MnAs3O9 (P-1)

The starting structure is that of RuP3O9 (P-1), with Ru replaced by Mn, and P replaced by As.

Method
VASP relaxed the atoms and the lattice in PBE+U, with PBE PAW potentials (O, Mn_pv, As), a 520 eV cutoff, Gaussian smearing of 0.05 eV, U = 3.9 eV on Mn d and 4×3×2 k-points along the computed cell's own vectors. The spins are collinear and spin–orbit coupling is left out, so no moment has an orbital part. An atom's moment is the part within a sphere round it, so the atoms' moments needn't add up to the cell's. In a test, such moments on V to Ni lay typically 0.2 to 0.4 μB from measured ordered moments. In a test, a search of spin orders like the one below ended with antiparallel spins for three in four known antiferromagnets, and with parallel ones for seven in eight ferromagnets.

Computing times, on virtual CPUs of a shared Intel Xeon server
Method | k-points | Work | Runs | Total CPU time
PBE+U (VASP) | 4×3×2 | 1 cell of 26 atoms, relaxed | 15 | 6.1 h
A total includes any relaxation, mostly from another method's geometry, and further runs for band edges, spin states, other properties or references, whose cells and meshes can differ.

The PBE+U formation energy is against the pure elements, each relaxed by the same method but with no U on Mn. It includes the fitted corrections of Wang et al. (2021) that the Materials Project uses: −0.687 eV for each O and −1.668 eV for each Mn. In a test on known compounds, such values lay typically 0.05 eV per atom from measured enthalpies, and over 0.18 in one case of ten. It doesn't show whether the crystal is stable against other compounds.

Structure
The crystal is triclinic, P-1 (No. 2), with a = 5.344 Å, b = 7.609 Å, c = 10.739 Å, α = 83.5°, β = 87.0°, γ = 89.3°. These and the sites are of the conventional cell, and the computed one has 26 atoms.

Element | Site | Position | Spin moment in PBE+U (μB)
O | 2i | 0.5177, 0.1965, 0.7673 | 0.00
O | 2i | 0.0625, 0.2657, 0.8997 | 0.03
O | 2i | 0.6819, 0.1001, 0.0617 | −0.01
O | 2i | 0.1804, 0.3812, 0.3674 | −0.02
O | 2i | 0.6672, 0.3395, 0.4854 | 0.03
O | 2i | 0.1620, 0.0773, 0.1446 | −0.04
O | 2i | 0.6290, 0.4633, 0.2235 | 0.01
O | 2i | 0.5290, 0.1191, 0.3159 | 0.00
O | 2i | 0.1147, 0.3140, 0.6261 | −0.02
Mn | 1a | 0, 0, 0 | 3.87
Mn | 1g | 0, 1/2, 1/2 | 3.86
As | 2i | 0.4639, 0.0294, 0.1762 | 0.01
As | 2i | 0.2321, 0.3265, 0.7685 | 0.02
As | 2i | 0.4924, 0.3364, 0.3621 | 0.02

Results
Property | Method and value
Net spin moment of the 26-atom cell | PBE+U gives 8.00 μB
Formation energy | PBE+U gives −1.674 eV/atom
Volume | PBE+U gives 16.66 Å³ per atom

In PBE+U the state given has parallel spins, and a gap at the computed k-points. Its spins started with sizes of 5 μB on Mn. The crystal was first relaxed from a start with parallel spins, and one other pattern of signs was then tried at that geometry. The first state is the one given. The other had antiparallel spins that cancel, and lay within 1 meV per atom of Mn of it, above or below. So small a difference leaves the true order open. The relaxation kept the symmetry of the atoms and their starting spins. Any distortions of under 0.02 Å were then averaged out.